La4Al3O10 (I4/mmm)

The starting structure is a calculated one from the Alexandria database (agm005584369).

How was it computed?
r2SCAN: meta-GGA DFT (our DFT code), gave the structure
PBEsol: plane-wave DFT (our DFT code), relaxed for itself
MACE-MPA-0: machine-learned potential, relaxed for itself
HISS: hybrid DFT (our DFT code), relaxed for itself

Computing times, on virtual CPUs of a shared AMD EPYC server
Method | k-points | One run
r2SCAN (our DFT code) | 8×8×8 | 1.7 min on 1 CPU
r2SCAN (VASP) | 8×8×8 | not given
PBEsol (our DFT code) | 8×8×8 | 53 s on 1 CPU
OFR2 (VASP) | 8×8×8 | not given
r2SCAN+D3(BJ)-ATM (our DFT code) | 8×8×8 | 46 s on 1 CPU
HISS (our DFT code) | 8×8×8 | 43 s on 16 CPUs
HSE06 (our DFT code) | 8×8×8 | 48 s on 16 CPUs
MACE-MPA-0 | n/a | under 1 s on 1 CPU
One run is the wall time to compute the 17-atom cell from scratch, at fixed geometry with those k-points, plus any analysis of its bands, orbitals and charges, which differs between methods.

HISS tends to make a metal's bands too wide and its moments too large, so a GGA is often nearer to measurement. HISS is a doubly range-separated hybrid on PBE, with exact exchange only at middle range. The density of states is a broadened average over interpolated bands, and can be 20% or more from the value at the Fermi level itself.

Where are the atoms?
data_La4Al3O10
_symmetry_space_group_name_H-M 'I4/mmm'
_symmetry_Int_Tables_number 139
_cell_length_a 3.778
_cell_length_b 3.778
_cell_length_c 27.769
_cell_angle_alpha 90
_cell_angle_beta 90
_cell_angle_gamma 90
loop_
_atom_site_label
_atom_site_fract_x
_atom_site_fract_y
_atom_site_fract_z
O1 0 0.5 0
O2 0 0 0.0685
O3 0 0 0.208
O4 0 0.5 0.1367
Al1 0 0 0
Al2 0 0 0.1371
La1 0 0 0.2964
La2 0 0 0.4318

What is known of its stability?
At 0 K, PBEsol finds no imaginary vibration at the zone centre, though MACE-MPA-0 finds a vibration that is very soft or unstable.

What does the calculation predict?
Method | Formation energy (eV/atom) | Bulk modulus (GPa) | Density of states within 0.4 eV of E_F (states/eV per atom) | Shear modulus (GPa)
r2SCAN | −3.524 | n/a | 0.15 | n/a
PBEsol | −3.320 | 193 | 0.21 | 106
MACE-MPA-0 | −3.420 | 169 | n/a | 100
HISS | n/a | n/a | 0.10 | n/a